Crystal record: MgMnSe2 (P-3m1)

MgMnSe2 was built from MgMnS2 (Cm) by replacing S by Se.

How was it computed?
The geometry is from PBE (VASP, 520 eV cutoff) under symmetry constraints. Single-point runs followed with SCAN (VASP).

Computing times, on virtual CPUs of a shared server
Method | k-points | One run
PBE (VASP) | 13×13×6 | 3.5 min on 1 CPU
SCAN (VASP) | 13×13×6 | 7.9 min on 2 CPUs
One run is the wall time to compute the 4-atom cell from scratch, at fixed geometry with those k-points, plus any analysis of its bands, orbitals and charges, which differs between methods.

An atom moved by 0.8 Å as the cell relaxed, so its bonds may not be those that it was built with. The cell's proportions changed by 40% as it relaxed. The formation energy's elemental references include antiferromagnetic fcc Mn. Bulk MgMnSe2 was computed with parallel spins. At its relaxed geometry under PBE, the lower of two antiparallel starts ends about 40 meV per magnetic atom lower, so the moment, gap and stability given are not the ground state's.

Where are the atoms?
data_MgMnSe2
_symmetry_space_group_name_H-M 'P-3m1'
_symmetry_Int_Tables_number 164
_cell_length_a 3.864
_cell_length_b 3.864
_cell_length_c 6.391
_cell_angle_alpha 90
_cell_angle_beta 90
_cell_angle_gamma 120
loop_
_atom_site_label
_atom_site_fract_x
_atom_site_fract_y
_atom_site_fract_z
Mg1 0 0 0.5
Se1 0.6667 0.3333 0.2466
Mn1 0 0 0

What does the calculation predict?
Property | PBE | SCAN
Band gap (eV) | 0.33 | 1.17
Formation energy (eV/atom) | −0.797 | n/a
Spin moment per atom (μB) | 1.25 | 1.25
Volume per atom (Å³) | 20.66 | n/a
Harmonic-mean electron mass (m_e) | 0.739 | 0.695
Harmonic-mean hole mass (m_e) | 0.38 | 0.40
Highest TO phonon at Γ (cm⁻¹) | 286 | n/a

In PBE the valence edge is mainly Se p and Mn d; the conduction edge is mainly Mn d. Local-orbital PBEsol in the program CP2K has no result, as it failed a test of convergence.

What is known of its stability?
At 0 K, PBE finds no imaginary vibration at the zone centre.